Relaxed structures: Y2Si2O7

In Y2Si2O7, one Y atom in 6 was replaced by Mn, Mo or Bi. All runs used one cell of 33 atoms, in which the atoms and the lattice relaxed.

Mn substituting for Y in Y2Si2O7 (C2/m), 1 in 6, spin-polarized, relaxed in HSE06:
{"group": "C2", "cell": {"a": 12.815, "b": 8.83, "c": 7.367, "beta": 95.79}, "sites": [["Mn", "2b", 0, 0.3545, 0.5], ["O", "2a", 0, 0.1882, 0], ["O", "4c", 0.0031, 0.5029, 0.6998], ["O", "4c", 0.0054, 0.806, 0.2755], ["O", "4c", 0.049, 0.1867, 0.6664], ["O", "4c", 0.1065, 0.6528, 0.988], ["O", "4c", 0.1581, 0.3184, 0.4063], ["O", "4c", 0.1596, 0.0161, 0.3966], ["O", "4c", 0.1617, 0.0182, 0.921], ["O", "4c", 0.1744, 0.6761, 0.673], ["O", "4c", 0.1769, 0.3191, 0.9368], ["O", "4c", 0.2226, 0.666, 0.3386], ["Si", "4c", 0.0674, 0.6563, 0.771], ["Si", "4c", 0.1, 0.1777, 0.8781], ["Si", "4c", 0.2275, 0.1684, 0.4511], ["Y", "2b", 0, 0.976, 0.5], ["Y", "4c", 0.1619, 0.8578, 0.159], ["Y", "4c", 0.1669, 0.4681, 0.1762]]}

Mn substituting for Y in Y2Si2O7 (C2/m), 1 in 6, spin-polarized, relaxed in PBEsol:
{"group": "C2", "cell": {"a": 12.793, "b": 8.795, "c": 7.37, "beta": 95.65}, "sites": [["Mn", "2b", 0, 0.3547, 0.5], ["O", "2a", 0, 0.1874, 0], ["O", "4c", 0.0025, 0.5018, 0.7006], ["O", "4c", 0.0059, 0.8075, 0.2743], ["O", "4c", 0.049, 0.1858, 0.6645], ["O", "4c", 0.1062, 0.6527, 0.9909], ["O", "4c", 0.1571, 0.32, 0.4084], ["O", "4c", 0.1593, 0.0145, 0.3977], ["O", "4c", 0.1629, 0.0164, 0.9196], ["O", "4c", 0.1751, 0.6777, 0.6748], ["O", "4c", 0.1773, 0.3206, 0.9357], ["O", "4c", 0.2223, 0.6663, 0.3366], ["Si", "4c", 0.0672, 0.6564, 0.7728], ["Si", "4c", 0.1006, 0.1773, 0.8769], ["Si", "4c", 0.2272, 0.1686, 0.4524], ["Y", "2b", 0, 0.9749, 0.5], ["Y", "4c", 0.1617, 0.8588, 0.1588], ["Y", "4c", 0.1669, 0.4671, 0.1767]]}

Mn substituting for Y in Y2Si2O7 (C2/m), 1 in 6, spin-polarized, relaxed in r2SCAN:
{"group": "C2", "cell": {"a": 12.805, "b": 8.824, "c": 7.39, "beta": 95.94}, "sites": [["Mn", "2b", 0, 0.3547, 0.5], ["O", "2a", 0, 0.1892, 0], ["O", "4c", 0.0034, 0.5029, 0.7006], ["O", "4c", 0.0053, 0.8061, 0.2744], ["O", "4c", 0.0487, 0.186, 0.6664], ["O", "4c", 0.1068, 0.6524, 0.9884], ["O", "4c", 0.1577, 0.3187, 0.4086], ["O", "4c", 0.1599, 0.0159, 0.3975], ["O", "4c", 0.1616, 0.0179, 0.9199], ["O", "4c", 0.175, 0.6778, 0.6741], ["O", "4c", 0.1769, 0.3192, 0.9355], ["O", "4c", 0.2218, 0.6658, 0.3387], ["Si", "4c", 0.0679, 0.6565, 0.7717], ["Si", "4c", 0.0998, 0.1776, 0.8777], ["Si", "4c", 0.2278, 0.1686, 0.4517], ["Y", "2b", 0, 0.9749, 0.5], ["Y", "4c", 0.1618, 0.8585, 0.1589], ["Y", "4c", 0.1667, 0.4668, 0.1766]]}

Mn substituting for Y in Y2Si2O7 (C2/m), 1 in 6, spin-polarized, relaxed in r2SCAN+rVV10:
{"group": "C2", "cell": {"a": 12.758, "b": 8.786, "c": 7.388, "beta": 95.99}, "sites": [["Mn", "2b", 0, 0.3548, 0.5], ["O", "2a", 0, 0.1879, 0], ["O", "4c", 0.0038, 0.5026, 0.7009], ["O", "4c", 0.0053, 0.8067, 0.2732], ["O", "4c", 0.0482, 0.1854, 0.666], ["O", "4c", 0.107, 0.6521, 0.9893], ["O", "4c", 0.1572, 0.3197, 0.411], ["O", "4c", 0.1601, 0.0155, 0.3982], ["O", "4c", 0.162, 0.0169, 0.9184], ["O", "4c", 0.1757, 0.6799, 0.6755], ["O", "4c", 0.1767, 0.3196, 0.9347], ["O", "4c", 0.221, 0.6658, 0.3384], ["Si", "4c", 0.0682, 0.6566, 0.7728], ["Si", "4c", 0.0997, 0.1771, 0.8768], ["Si", "4c", 0.2278, 0.169, 0.4525], ["Y", "2b", 0, 0.9738, 0.5], ["Y", "4c", 0.1617, 0.8592, 0.1587], ["Y", "4c", 0.1666, 0.4657, 0.177]]}

Mo substituting for Y in Y2Si2O7 (C2/m), 1 in 6, spin-polarized, relaxed in HSE06:
{"group": "C2", "cell": {"a": 12.704, "b": 8.901, "c": 7.458, "beta": 95.1}, "sites": [["Mo", "2b", 0, 0.3477, 0.5], ["O", "2a", 0, 0.1615, 0], ["O", "4c", 0.0051, 0.5113, 0.7154], ["O", "4c", 0.0058, 0.8117, 0.2693], ["O", "4c", 0.0513, 0.1702, 0.674], ["O", "4c", 0.1098, 0.6604, 0.9907], ["O", "4c", 0.154, 0.3196, 0.4098], ["O", "4c", 0.1621, 0.0182, 0.3961], ["O", "4c", 0.171, 0.0152, 0.9262], ["O", "4c", 0.1712, 0.315, 0.9405], ["O", "4c", 0.1749, 0.6884, 0.6739], ["O", "4c", 0.2222, 0.6671, 0.341], ["Si", "4c", 0.0684, 0.6645, 0.7781], ["Si", "4c", 0.1018, 0.1668, 0.8819], ["Si", "4c", 0.2276, 0.1706, 0.4522], ["Y", "2b", 0, 0.971, 0.5], ["Y", "4c", 0.1627, 0.4714, 0.1739], ["Y", "4c", 0.1661, 0.8596, 0.1613]]}

Mo substituting for Y in Y2Si2O7 (C2/m), 1 in 6, spin-polarized, relaxed in PBEsol:
{"group": "C2", "cell": {"a": 12.684, "b": 8.86, "c": 7.462, "beta": 94.96}, "sites": [["Mo", "2b", 0, 0.3482, 0.5], ["O", "2a", 0, 0.1602, 0], ["O", "4c", 0.0049, 0.5099, 0.7155], ["O", "4c", 0.0063, 0.8133, 0.2682], ["O", "4c", 0.0512, 0.1703, 0.6722], ["O", "4c", 0.1095, 0.6601, 0.9933], ["O", "4c", 0.1534, 0.321, 0.4115], ["O", "4c", 0.1618, 0.0164, 0.3972], ["O", "4c", 0.1717, 0.3165, 0.9397], ["O", "4c", 0.1719, 0.0133, 0.9245], ["O", "4c", 0.1756, 0.6903, 0.6752], ["O", "4c", 0.2219, 0.667, 0.3388], ["Si", "4c", 0.0683, 0.6647, 0.7796], ["Si", "4c", 0.1024, 0.1666, 0.8807], ["Si", "4c", 0.2274, 0.1705, 0.4538], ["Y", "2b", 0, 0.9703, 0.5], ["Y", "4c", 0.1624, 0.47, 0.1744], ["Y", "4c", 0.166, 0.8607, 0.161]]}

Mo substituting for Y in Y2Si2O7 (C2/m), 1 in 6, spin-polarized, relaxed in r2SCAN:
{"group": "C2", "cell": {"a": 12.7, "b": 8.892, "c": 7.484, "beta": 95.29}, "sites": [["Mo", "2b", 0, 0.3486, 0.5], ["O", "2a", 0, 0.1605, 0], ["O", "4c", 0.0051, 0.5114, 0.7165], ["O", "4c", 0.0057, 0.8122, 0.268], ["O", "4c", 0.0507, 0.1699, 0.6741], ["O", "4c", 0.1102, 0.6604, 0.991], ["O", "4c", 0.1544, 0.3198, 0.4109], ["O", "4c", 0.1624, 0.0179, 0.3972], ["O", "4c", 0.1709, 0.3151, 0.9394], ["O", "4c", 0.171, 0.0147, 0.9247], ["O", "4c", 0.175, 0.6891, 0.6744], ["O", "4c", 0.2214, 0.6671, 0.3412], ["Si", "4c", 0.0687, 0.6648, 0.779], ["Si", "4c", 0.1015, 0.1665, 0.8814], ["Si", "4c", 0.2282, 0.1706, 0.4526], ["Y", "2b", 0, 0.9699, 0.5], ["Y", "4c", 0.1627, 0.4703, 0.174], ["Y", "4c", 0.1661, 0.8606, 0.1613]]}

Mo substituting for Y in Y2Si2O7 (C2/m), 1 in 6, spin-polarized, relaxed in r2SCAN+rVV10:
{"group": "C2", "cell": {"a": 12.658, "b": 8.853, "c": 7.483, "beta": 95.38}, "sites": [["Mo", "2b", 0, 0.3492, 0.5], ["O", "2a", 0, 0.1585, 0], ["O", "4c", 0.0053, 0.5111, 0.7171], ["O", "4c", 0.0058, 0.813, 0.2667], ["O", "4c", 0.0502, 0.1698, 0.6736], ["O", "4c", 0.1105, 0.6604, 0.9918], ["O", "4c", 0.1545, 0.3207, 0.4124], ["O", "4c", 0.1626, 0.0175, 0.398], ["O", "4c", 0.1706, 0.3153, 0.9387], ["O", "4c", 0.1713, 0.0137, 0.9231], ["O", "4c", 0.1752, 0.6904, 0.675], ["O", "4c", 0.2208, 0.6672, 0.3407], ["Si", "4c", 0.0689, 0.6651, 0.7799], ["Si", "4c", 0.1013, 0.1659, 0.8806], ["Si", "4c", 0.2284, 0.1709, 0.4534], ["Y", "2b", 0, 0.9689, 0.5], ["Y", "4c", 0.1625, 0.4693, 0.1742], ["Y", "4c", 0.1662, 0.8616, 0.1612]]}

Bi substituting for Y in Y2Si2O7 (C2/m), 1 in 6, relaxed in HSE06:
{"group": "C2", "cell": {"a": 12.785, "b": 9.043, "c": 7.541, "beta": 95.61}, "sites": [["Bi", "2b", 0, 0.3581, 0.5], ["O", "2a", 0, 0.1761, 0], ["O", "4c", 0.0038, 0.8147, 0.2716], ["O", "4c", 0.0075, 0.5186, 0.2478], ["O", "4c", 0.055, 0.164, 0.6767], ["O", "4c", 0.1153, 0.6741, 0.99], ["O", "4c", 0.1617, 0.017, 0.3998], ["O", "4c", 0.162, 0.6529, 0.6612], ["O", "4c", 0.1676, 0.3119, 0.3872], ["O", "4c", 0.1697, 0.0219, 0.9413], ["O", "4c", 0.1715, 0.3186, 0.9315], ["O", "4c", 0.2226, 0.667, 0.3425], ["Si", "4c", 0.0643, 0.6663, 0.7852], ["Si", "4c", 0.1019, 0.1702, 0.8861], ["Si", "4c", 0.234, 0.163, 0.4482], ["Y", "2b", 0, 0.9712, 0.5], ["Y", "4c", 0.1672, 0.8607, 0.1695], ["Y", "4c", 0.1675, 0.4764, 0.1618]]}

Bi substituting for Y in Y2Si2O7 (C2/m), 1 in 6, relaxed in PBEsol:
{"group": "C2", "cell": {"a": 12.772, "b": 9.008, "c": 7.545, "beta": 95.52}, "sites": [["Bi", "2b", 0, 0.3606, 0.5], ["O", "2a", 0, 0.1782, 0], ["O", "4c", 0.0044, 0.8157, 0.2708], ["O", "4c", 0.008, 0.5167, 0.2465], ["O", "4c", 0.0554, 0.1629, 0.6749], ["O", "4c", 0.1154, 0.674, 0.9919], ["O", "4c", 0.161, 0.0157, 0.4009], ["O", "4c", 0.1616, 0.6517, 0.6601], ["O", "4c", 0.1678, 0.3138, 0.3877], ["O", "4c", 0.1702, 0.0209, 0.9415], ["O", "4c", 0.1723, 0.3204, 0.9301], ["O", "4c", 0.2227, 0.6668, 0.3398], ["Si", "4c", 0.064, 0.6661, 0.7863], ["Si", "4c", 0.1023, 0.1706, 0.885], ["Si", "4c", 0.2337, 0.1629, 0.4499], ["Y", "2b", 0, 0.9707, 0.5], ["Y", "4c", 0.167, 0.8617, 0.1699], ["Y", "4c", 0.168, 0.4755, 0.1613]]}

Bi substituting for Y in Y2Si2O7 (C2/m), 1 in 6, relaxed in r2SCAN:
{"group": "C2", "cell": {"a": 12.779, "b": 9.031, "c": 7.565, "beta": 95.79}, "sites": [["Bi", "2b", 0, 0.36, 0.5], ["O", "2a", 0, 0.1784, 0], ["O", "4c", 0.0035, 0.8144, 0.2709], ["O", "4c", 0.0073, 0.5177, 0.2457], ["O", "4c", 0.0544, 0.1642, 0.6765], ["O", "4c", 0.1161, 0.6742, 0.9899], ["O", "4c", 0.1617, 0.0165, 0.4014], ["O", "4c", 0.1618, 0.6513, 0.6607], ["O", "4c", 0.168, 0.312, 0.3875], ["O", "4c", 0.1691, 0.0222, 0.9406], ["O", "4c", 0.1716, 0.3194, 0.9296], ["O", "4c", 0.2221, 0.667, 0.3422], ["Si", "4c", 0.0647, 0.6658, 0.7858], ["Si", "4c", 0.1014, 0.171, 0.8853], ["Si", "4c", 0.2344, 0.1627, 0.449], ["Y", "2b", 0, 0.9705, 0.5], ["Y", "4c", 0.167, 0.8618, 0.1697], ["Y", "4c", 0.1678, 0.4755, 0.1614]]}

Bi substituting for Y in Y2Si2O7 (C2/m), 1 in 6, relaxed in r2SCAN+rVV10:
{"group": "C2", "cell": {"a": 12.736, "b": 8.988, "c": 7.564, "beta": 95.87}, "sites": [["Bi", "2b", 0, 0.3614, 0.5], ["O", "2a", 0, 0.1799, 0], ["O", "4c", 0.0035, 0.8146, 0.2702], ["O", "4c", 0.0073, 0.5165, 0.2437], ["O", "4c", 0.0538, 0.1647, 0.6756], ["O", "4c", 0.1168, 0.6743, 0.9902], ["O", "4c", 0.1614, 0.6502, 0.66], ["O", "4c", 0.1617, 0.0157, 0.4028], ["O", "4c", 0.1681, 0.3123, 0.3881], ["O", "4c", 0.1687, 0.0219, 0.9397], ["O", "4c", 0.1718, 0.3205, 0.9281], ["O", "4c", 0.2219, 0.667, 0.3414], ["Si", "4c", 0.0649, 0.6653, 0.7866], ["Si", "4c", 0.1012, 0.1716, 0.8842], ["Si", "4c", 0.2346, 0.1625, 0.45], ["Y", "2b", 0, 0.9696, 0.5], ["Y", "4c", 0.1668, 0.8628, 0.1698], ["Y", "4c", 0.1681, 0.4746, 0.1612]]}
